Relaxed structures: CdHgS2

In CdHgS2, every S atom was replaced by Se or Te. Each began in the structure of CdHgS2, and the atoms and the lattice relaxed within its symmetry.

CdHgSe2 (P3m1), held on the lattice of CdHgS2, relaxed in PBEsol (VASP):
{"group": "P3m1", "cell": {"a": 4.15, "c": 6.75}, "sites": [["Cd", "1a", 0, 0, 0.9984], ["Hg", "1b", "1/3", "2/3", 0.502], ["Se", "1a", 0, 0, 0.3738], ["Se", "1b", "1/3", "2/3", 0.8797]]}
